Relaxed structures: Ba2SbVO6

In Ba2SbVO6, the spins of the V atoms were started parallel, alternating in sign from one plane of V to the next, or absent. Indices refer to the conventional cell of the ordered crystal (P4/mmm). The atoms, the lattice and the sizes of the moments relaxed in each state.

Ba2SbVO6 (P4/mmm), spins ferromagnetic, relaxed in PBE (VASP):
{"group": "P4/mmm", "cell": {"a": 4.092, "c": 8.306}, "sites": [["Ba", "2g", 0, 0, 0.2659], ["O", "2e", 0, 0.5, 0.5], ["O", "2f", 0, 0.5, 0], ["O", "2h", 0.5, 0.5, 0.2537], ["Sb", "1c", 0.5, 0.5, 0], ["V", "1d", 0.5, 0.5, 0.5]]}

Ba2SbVO6 (P4/mmm), spins alternating (001) planes, relaxed in PBE (VASP):
{"group": "P4/mmm", "cell": {"a": 4.092, "c": 8.306}, "sites": [["Ba", "2h", 0.5, 0.5, 0.2658], ["O", "2e", 0, 0.5, 0.5], ["O", "2f", 0, 0.5, 0], ["O", "2g", 0, 0, 0.2537], ["Sb", "1a", 0, 0, 0], ["V", "1b", 0, 0, 0.5]]}

Ba2SbVO6 (started in P4/mmm), spins alternating (100) planes, relaxed in PBE (VASP):
{"group": "Pmmm", "cell": {"a": 4.102, "b": 4.117, "c": 8.259}, "sites": [["Ba", "2r", 0, 0.5, 0.2674], ["O", "1a", 0, 0, 0], ["O", "1c", 0, 0, 0.5], ["O", "1f", 0.5, 0.5, 0], ["O", "1h", 0.5, 0.5, 0.5], ["O", "2s", 0.5, 0, 0.2579], ["Sb", "1b", 0.5, 0, 0], ["V", "1d", 0.5, 0, 0.5]]}

Ba2SbVO6 (P4/mmm), spins alternating (110) planes, relaxed in PBE (VASP):
{"group": "P4/mmm", "cell": {"a": 4.166, "c": 8.185}, "sites": [["Ba", "2g", 0, 0, 0.2701], ["O", "2e", 0, 0.5, 0.5], ["O", "2f", 0, 0.5, 0], ["O", "2h", 0.5, 0.5, 0.2697], ["Sb", "1c", 0.5, 0.5, 0], ["V", "1d", 0.5, 0.5, 0.5]]}

Ba2SbVO6 (P4/mmm), no spin, relaxed in PBE (VASP):
{"group": "P4/mmm", "cell": {"a": 4.138, "c": 8.246}, "sites": [["Ba", "2g", 0, 0, 0.2675], ["O", "2e", 0, 0.5, 0.5], ["O", "2f", 0, 0.5, 0], ["O", "2h", 0.5, 0.5, 0.2674], ["Sb", "1c", 0.5, 0.5, 0], ["V", "1d", 0.5, 0.5, 0.5]]}
